Relaxed structures: ZrTe2

Biaxial strain was applied to ZrTe2 in the (0001) plane. Positive strain is tensile. The atoms and the rest of the lattice relaxed, so that the only stress is the imposed one.

ZrTe2 (P-3m1), -0.5% biaxial strain in the (0001) plane, relaxed in PBE+D3(BJ) (GPAW):
{"group": "P-3m1", "cell": {"a": 3.846, "c": 6.534}, "sites": [["Te", "2d", "1/3", "2/3", 0.2802], ["Zr", "1a", 0, 0, 0]]}

ZrTe2 (P-3m1), +0.5% biaxial strain in the (0001) plane, relaxed in PBE+D3(BJ) (GPAW):
{"group": "P-3m1", "cell": {"a": 3.885, "c": 6.502}, "sites": [["Te", "2d", "1/3", "2/3", 0.2788], ["Zr", "1a", 0, 0, 0]]}

ZrTe2 (P-3m1), +1% biaxial strain in the (0001) plane, relaxed in PBE+D3(BJ) (GPAW):
{"group": "P-3m1", "cell": {"a": 3.904, "c": 6.487}, "sites": [["Te", "2d", "1/3", "2/3", 0.2781], ["Zr", "1a", 0, 0, 0]]}

ZrTe2 (P-3m1), +1% biaxial strain in the (0001) plane, other dimensions held, relaxed in PBE+D3(BJ) (GPAW):
{"group": "P-3m1", "cell": {"a": 3.904, "c": 6.517}, "sites": [["Te", "2d", "1/3", "2/3", 0.2772], ["Zr", "1a", 0, 0, 0]]}
